Crystal record: GaAl3S6 (Cm)

This crystal was built from GaAl3O6 (Cm; itself made from Al2O3 by substitution) by replacing O by S.

r2SCAN: meta-GGA DFT (VASP), gave the structure
HSE06@PBE: hybrid DFT (GPAW), at the r2SCAN geometry
PBEsol: plane-wave DFT (VASP), relaxed for itself
SevenNet-0: machine-learned potential, relaxed for itself

Computing times, on virtual CPUs of a shared Intel Xeon server
Method | k-points | One run
r2SCAN (VASP) | 7×4×7 | not given
PBEsol (VASP) | 7×4×7 | not given
mBJ (VASP) | 7×4×7 | not given
HSE06@PBE (GPAW) | 4×2×4 | 3.4 min on 4 CPUs
SevenNet-0 | n/a | under 1 s on 1 CPU
One run is the wall time to compute the 10-atom cell from scratch, at fixed geometry with those k-points, plus any analysis of its bands, orbitals and charges, which differs between methods.

The formation energy's elemental references include the S8 molecule.

Property | r2SCAN | HSE06@PBE | PBEsol | SevenNet-0
Band gap (eV) | 2.12 | 2.65 | 1.68 | n/a
Formation energy (eV/atom) | −1.117 | n/a | −0.972 | −0.933
Volume per atom (Å³) | 18.85 | n/a | 18.59 | 19.20
Bulk modulus (GPa) | n/a | n/a | n/a | 73
Harmonic-mean electron mass (m_e) | 0.483 | n/a | 0.459 | n/a

In r2SCAN the gap is indirect; the valence edge is mainly S p.

At 0 K, SevenNet-0 finds no imaginary vibration in a supercell of 40 atoms.

Monoclinic, Cm (No. 8), with a = 15.353 Å, b = 3.609 Å, c = 6.980 Å, β = 102.9°
S 2a (0.8243, 0, 0.891), 2a (0.1736, 0, 0.104), 2a (0.4999, 0, 0.751), 2a (0.5017, 0, 0.261), 2a (0.1723, 0, 0.564), 2a (0.8267, 0, 0.435)
Al 2a (0.0872, 0, 0.799), 2a (0.6620, 0, 0.316), 2a (0.3390, 0, 0.681)
Ga 2a (0.9133, 0, 0.197)

Ga has 4 S at 2.24 to 2.35 Å.